Relaxed structures: InAlN2

In InAlN2, every Al atom was replaced by Sc or Ga. Each began in the structure of InAlN2, and the atoms and the lattice relaxed within its symmetry.

InScN2 (P3m1), relaxed in PBEsol (VASP):
{"group": "P3m1", "cell": {"a": 3.535, "c": 5.463}, "sites": [["In", "1c", "2/3", "1/3", 0.9978], ["N", "1a", 0, 0, 0.8744], ["N", "1c", "2/3", "1/3", 0.3965], ["Sc", "1a", 0, 0, 0.4912]]}

InGaN2 (P3m1), held on the lattice of InAlN2, relaxed in PBEsol (VASP):
{"group": "P3m1", "cell": {"a": 3.307, "c": 5.449}, "sites": [["Ga", "1a", 0, 0, 0.5041], ["In", "1c", "2/3", "1/3", 0.0048], ["N", "1a", 0, 0, 0.8531], ["N", "1c", "2/3", "1/3", 0.398]]}

InGaN2 (P3m1), held on the lattice of InAlN2, relaxed in r2SCAN (GPAW):
{"group": "P3m1", "cell": {"a": 3.31, "c": 5.453}, "sites": [["Ga", "1a", 0, 0, 0.5037], ["In", "1c", "2/3", "1/3", 0.0039], ["N", "1a", 0, 0, 0.8564], ["N", "1c", "2/3", "1/3", 0.396]]}
